Orthorhombic SrYCuSeTe2 from first principles

The starting structure is a calculated one from the Open Quantum Materials Database.

How was it computed?
We optimised the atoms and lattice with plane-wave r2SCAN in VASP, keeping the symmetry. We then ran the hybrid HSE06 (VASP) on the result. For comparison we relaxed it with PBEsol (VASP).

Computing times, on virtual CPUs of a shared Intel Xeon server
Method | k-points | One run
r2SCAN (VASP) | 6×6×3 | not given
PBEsol (VASP) | 6×6×3 | not given
rSCAN (GPAW) | 6×6×3 | 27 min on 8 CPUs
MVS (VASP) | 6×6×3 | not given
B3LYP (VASP) | 4×4×1 | not given
HSE06 (VASP) | 4×4×1 | not given
One run is the wall time to compute the 12-atom cell from scratch, at fixed geometry with those k-points, plus any analysis of its bands, orbitals and charges, which differs between methods.

Spin-orbit coupling is left out of the properties listed below, though the crystal holds Te. Optical values are for the mean permittivity over polarisations, from direct transitions, broadened by 0.1 eV or more, and lack excitons, local fields and phonons. They have a k-mesh of their own (8×8×4), which can leave them a few per cent off. For HSE06 they come from the transitions of r2SCAN, all moved by the difference between the direct gaps, which can jump by a few tenths of an eV where that gap changes its k-point or its bands. The onset of absorption is not the band gap. In tests on known crystals, it was typically 23% too low in PBEsol and 8% too low in r2SCAN, but 9% too high with the hybrid HSE06. In tests on transparent crystals, the index at 589 nm was typically 11% too high in PBEsol and 6% too high in r2SCAN, and 3 or 4% off with the hybrid HSE06.

What does the calculation predict?
Band gap (eV): r2SCAN gives 0.97, HSE06 gives 1.38, PBEsol gives 0.48
Formation energy (eV/atom): r2SCAN gives −1.549, PBEsol gives −1.332
Volume per atom (Å³): r2SCAN gives 27.75, PBEsol gives 26.44
Onset of strong absorption (10 per μm), in eV: r2SCAN gives 2.55, HSE06 gives 2.93, PBEsol gives 2.14
Reflectance at 589 nm (%): r2SCAN gives 29.2, HSE06 gives 26.9, PBEsol gives 35.7
Refractive index at 589 nm: r2SCAN gives 3.33, HSE06 gives 3.15, PBEsol gives 3.92

In r2SCAN the gap is indirect; the valence edge is mainly Te p and Cu d. The hybrid B3LYP in the program VASP disagrees on the band gap, giving 1.84 eV.

What is known of its stability?
At 0 K, the machine-learned potential PET-OMat-S+D3(BJ) finds no imaginary vibration in a supercell of 48 atoms.

Where are the atoms?
data_SrYCuSeTe2
_symmetry_space_group_name_H-M 'Cmcm'
_symmetry_Int_Tables_number 63
_cell_length_a 4.286
_cell_length_b 14.387
_cell_length_c 10.802
_cell_angle_alpha 90
_cell_angle_beta 90
_cell_angle_gamma 90
loop_
_atom_site_label
_atom_site_fract_x
_atom_site_fract_y
_atom_site_fract_z
Cu1 0 0.474 0.25
Se1 0 0.0693 0.25
Sr1 0 0.7313 0.25
Y1 0 0 0
Te1 0 0.356 0.0647